Sn5S8Se2 (P3m1)

The starting structure is that of SnS2 (P-3m1), with 1/5 of the S replaced by Se in one ordered arrangement.

Structure relaxed by PBE+D3(BJ) in the program GPAW. Also run on that structure: the hybrid HSE06@PBE (GPAW).

Computing times, on virtual CPUs of a shared server
Method | k-points | One run
PBE+D3(BJ) (GPAW) | 8×8×1 | 7.1 min on 2 CPUs
HSE06@PBE (GPAW) | 5×5×1 | 4.8 min on 6 CPUs
One run is the wall time to compute the 15-atom cell from scratch, at fixed geometry with those k-points, plus any analysis of its bands, orbitals and charges, which differs between methods.

The HSE06@PBE k-mesh misses a band edge, which was reached by a step of 0.09 eV along the PBE+D3(BJ) bands. The formation energy's elemental references include the S8 molecule.

The crystal is trigonal, P3m1 (No. 156), with a = 3.698 Å, c = 29.158 Å. Its sites are S 1c (2/3, 1/3, 0.0525), 1a (0, 0, 0.1487), 1c (2/3, 1/3, 0.2492), 1a (0, 0, 0.3455), 1c (2/3, 1/3, 0.4460), 1c (2/3, 1/3, 0.6515), 1c (2/3, 1/3, 0.8563), 1a (0, 0, 0.9520); Se 1a (0, 0, 0.5450), 1a (0, 0, 0.7499); Sn 1b (1/3, 2/3, 0.0022), 1b (1/3, 2/3, 0.1989), 1b (1/3, 2/3, 0.3956), 1b (1/3, 2/3, 0.6008), 1b (1/3, 2/3, 0.8058).

Property | Method and value
Band gap (eV) | PBE+D3(BJ) gives 0.72, HSE06@PBE gives 1.38
Formation energy (eV/atom) | PBE+D3(BJ) gives −0.512
Volume per atom (Å³) | PBE+D3(BJ) gives 23.02

In PBE+D3(BJ) the gap is indirect; the valence edge is mainly Se p; the conduction edge is mainly Sn s and S p. mBJ in the program VASP has no result, as it failed a test of convergence.

The measured band gap is 1.79 eV at 300 K (Kudrynskyi et al., 2020; one of 2 reports; on samples of about this composition whose sites are disordered), while HSE06@PBE gives 1.38 eV.

At 0 K, the machine-learned potential MACE-MPA-0+D3(BJ) finds no imaginary vibration in a supercell of 60 atoms.